Tetragonal YNiZnSi2 from first principles

The starting structure is a calculated one from the Alexandria database (agm005018427).

Method
Our DFT code relaxed the cell in r2SCAN, with our DFT code's soft PAW datasets, plane waves to 500 eV, Gaussian smearing of 0.1 eV. A copy was also relaxed with the hybrid HSE06 (our DFT code), PBEsol (our DFT code) and the machine-learned potential MACE-MPA-0.

Computing times, on virtual CPUs of a shared AMD EPYC server
Method | k-points | One run
r2SCAN (our DFT code) | 9×9×9 | 39 s on 1 CPU
r2SCAN (VASP) | 9×9×9 | not given
PBEsol (our DFT code) | 9×9×9 | 27 s on 1 CPU
LAK (VASP) | 9×9×9 | not given
mBEEF (VASP) | 9×9×9 | not given
HSE06 (our DFT code) | 7×7×7 | 59 s on 2 CPUs
MACE-MPA-0 | n/a | under 1 s on 1 CPU
PBEsol+DMFT (w2dynamics) | 12×12×12 | not given
One run is the wall time to compute the 5-atom cell from scratch, at fixed geometry with those k-points, plus any analysis of its bands, orbitals and charges, which differs between methods. DMFT's k-points and times are for primitive cells, which can have fewer atoms, and one run covers its bands and all the iterations of its loop.

The properties listed below are for a state with no moment on Ni. HSE06 tends to make a metal's bands too wide and its moments too large, so a GGA is often nearer to measurement. The density of states is a broadened average over interpolated bands, and can be 20% or more from the value at the Fermi level itself.

Structure
The crystal is tetragonal (I-4m2). Its primitive cell in POSCAR format:
YNiZnSi2
1.0
0 -3.9438 0
-3.9438 0 0
1.9719 -1.9719 -5.0304
Si Ni Zn Y
2 1 1 1
Direct
0.3829 0.6171 0.2342
0.6171 0.3829 0.7658
0.25 0.25 0.5
0.75 0.75 0.5
0 0 0

Stability
At 0 K, r2SCAN finds no imaginary vibration at the zone centre.

Properties
Property | Method and value
Formation energy (eV/atom) | r2SCAN gives −0.689, HSE06 gives −0.700, PBEsol gives −0.721, MACE-MPA-0 gives −0.655
Volume per atom (Å³) | r2SCAN gives 15.65, HSE06 gives 15.71, PBEsol gives 15.34, MACE-MPA-0 gives 16.05
Bulk modulus (GPa) | HSE06 gives 123, PBEsol gives 129, MACE-MPA-0 gives 116
Density of states at E_F (states/eV per atom) | r2SCAN gives 0.22, HSE06 gives 0.18, PBEsol gives 0.23
Shear modulus (GPa) | HSE06 gives 80, PBEsol gives 79, MACE-MPA-0 gives 70
Debye temperature from elasticity (K) | HSE06 gives 495, PBEsol gives 491, MACE-MPA-0 gives 463

It has no band gap in r2SCAN. It has none in HSE06 either. Dynamical mean-field theory (PBEsol+DMFT in w2dynamics; U = 8.5 eV and J = 0.93 eV on Ni d) describes the paramagnet at 600 K. Such results depend on U and J. The paramagnet is a Fermi liquid. It has a mass enhancement of 1.1 and no large unscreened d moment.